In2PAs (Pca21)

The starting structure is that of InAs (Pa-3), with half of the As replaced by P in one ordered arrangement.

How was it computed?
We optimised the atoms and lattice with plane-wave PBE in VASP, keeping the symmetry. For comparison we relaxed it with the machine-learned potential PET-MAD-S 1.6.

Computing times, on virtual CPUs of a shared server
Method | k-points | One run
PBE (VASP) | 4×4×4 | 2.9 min on 4 CPUs
mBJ (VASP) | 4×4×4 | 2.6 min on 8 CPUs
PET-MAD-S 1.6 | n/a | under 1 s on 1 CPU
One run is the wall time to compute the 16-atom cell from scratch, at fixed geometry with those k-points, plus any analysis of its bands, orbitals and charges, which differs between methods.

The formation energy's elemental references include orthorhombic P.

What does the calculation predict?
Method | Band gap (eV) | Formation energy (eV/atom) | Volume per atom (Å³) | Bulk modulus (GPa)
PBE | 0.04 | −0.112 | 25.53 | n/a
PET-MAD-S 1.6 | n/a | −0.242 | 24.87 | 59

The PBE gap is so narrow that the bands may be crossed or inverted. The tight-binding model GFN1-xTB has no result, as it relaxes the crystal to another structure.

What has been measured?
A sample of this composition has been made, with a cell that fits F-43m (quoted by Kekelidze et al., 2022).

What is known of its stability?
At 0 K, PET-MAD-S 1.6 finds no imaginary vibration at the zone centre. In PBE another structure, of space group P-4m2, lies 119 meV/atom lower.

Where are the atoms?
The crystal is orthorhombic (Pca21). Its primitive cell in extended XYZ format, in Å:
16
Lattice="7.4209 0 0 0 7.4298 0 0 0 7.4094" pbc="T T T"
P 2.661 4.499 4.74
P 4.76 2.931 1.035
P 6.371 2.931 4.74
P 1.049 4.499 1.035
As 0.996 0.878 2.694
As 6.425 6.552 6.399
As 4.707 6.552 2.694
As 2.714 0.878 6.399
In 2.451 6.717 1.17
In 1.121 3.08 6.214
In 6.3 4.35 2.509
In 4.969 0.713 4.875
In 4.831 4.35 6.214
In 6.162 0.713 1.17
In 1.259 6.717 4.875
In 2.59 3.08 2.509